Relaxed structures: In2Al3P4As

In In2Al3P4As, a fraction x of the Al atoms was replaced by Ga. Every composition used one cell of 10 atoms with 3 of these sites, and the atoms and the lattice relaxed.

In2Al3P4As (Imm2), relaxed in r2SCAN (VASP):
{"group": "Imm2", "cell": {"a": 4.014, "b": 20.044, "c": 5.678}, "sites": [["Al", "2a", 0, 0, 0.9903], ["Al", "4d", 0, 0.2011, 0.0008], ["As", "2b", 0, 0.5, 0.734], ["In", "4d", 0, 0.3942, 0.0034], ["P", "4d", 0, 0.1014, 0.776], ["P", "4d", 0, 0.2921, 0.7327]]}

In2Al3P4As (Imm2), relaxed in HSE06 (VASP):
{"group": "Imm2", "cell": {"a": 4.012, "b": 20.032, "c": 5.676}, "sites": [["Al", "2a", 0, 0, 0.9903], ["Al", "4d", 0, 0.2011, 0.0009], ["As", "2b", 0, 0.5, 0.7345], ["In", "4d", 0, 0.3942, 0.0034], ["P", "4d", 0, 0.1014, 0.7752], ["P", "4d", 0, 0.2923, 0.7332]]}

In2Al2GaP4As (Imm2), relaxed in PBEsol (VASP):
{"group": "Imm2", "cell": {"a": 4.004, "b": 19.965, "c": 5.674}, "sites": [["Al", "4d", 0, 0.2008, 0.9979], ["As", "2b", 0, 0.5, 0.2652], ["Ga", "2a", 0, 0, 0.0112], ["In", "4d", 0, 0.3939, 0.9966], ["P", "4d", 0, 0.1013, 0.2257], ["P", "4d", 0, 0.292, 0.2666]]}

In2Al2GaP4As (Imm2), relaxed in HSE06 (VASP):
{"group": "Imm2", "cell": {"a": 4.009, "b": 20.011, "c": 5.688}, "sites": [["Al", "4d", 0, 0.201, 0.0012], ["As", "2b", 0, 0.5, 0.7358], ["Ga", "2a", 0, 0, 0.9899], ["In", "4d", 0, 0.394, 0.0035], ["P", "4d", 0, 0.1016, 0.7745], ["P", "4d", 0, 0.2921, 0.733]]}

In2AlGa2P4As (Cm), relaxed in r2SCAN (VASP):
{"group": "Cm", "cell": {"a": 20.801, "b": 4.006, "c": 5.689, "beta": 105.86}, "sites": [["Al", "2a", 0.201, 0, 0.2022], ["As", "2a", 0.5, 0, 0.2352], ["Ga", "2a", 0.2993, 0.5, 0.8], ["Ga", "2a", 0.4998, 0.5, 0.9897], ["In", "2a", 0.1059, 0.5, 0.6095], ["In", "2a", 0.394, 0, 0.3972], ["P", "2a", 0.1014, 0, 0.8771], ["P", "2a", 0.208, 0.5, 0.4407], ["P", "2a", 0.2921, 0, 0.0256], ["P", "2a", 0.3986, 0.5, 0.673]]}

In2AlGa2P4As (Cm), relaxed in PBEsol (VASP):
{"group": "Cm", "cell": {"a": 20.745, "b": 3.997, "c": 5.671, "beta": 105.84}, "sites": [["Al", "2a", 0.2991, 0.5, 0.7972], ["As", "2a", 0, 0.5, 0.7647], ["Ga", "2a", 0.0003, 0, 0.0112], ["Ga", "2a", 0.2005, 0, 0.199], ["In", "2a", 0.1063, 0.5, 0.6031], ["In", "2a", 0.3938, 0, 0.3905], ["P", "2a", 0.1015, 0, 0.3277], ["P", "2a", 0.2079, 0.5, 0.9747], ["P", "2a", 0.2918, 0, 0.5581], ["P", "2a", 0.3988, 0.5, 0.1239]]}

In2Ga3P4As (Imm2), relaxed in r2SCAN (VASP):
{"group": "Imm2", "cell": {"a": 4.004, "b": 20.014, "c": 5.691}, "sites": [["As", "2b", 0, 0.5, 0.2645], ["Ga", "2a", 0, 0, 0.0097], ["Ga", "4d", 0, 0.2009, 0.9997], ["In", "4d", 0, 0.394, 0.9965], ["P", "4d", 0, 0.1013, 0.2252], ["P", "4d", 0, 0.2923, 0.2665]]}

In2Ga3P4As (Imm2), relaxed in PBEsol (VASP):
{"group": "Imm2", "cell": {"a": 3.991, "b": 19.945, "c": 5.668}, "sites": [["As", "2b", 0, 0.5, 0.7358], ["Ga", "2a", 0, 0, 0.9895], ["Ga", "4d", 0, 0.2009, 0.001], ["In", "4d", 0, 0.3937, 0.0034], ["P", "4d", 0, 0.1014, 0.7745], ["P", "4d", 0, 0.2921, 0.7334]]}
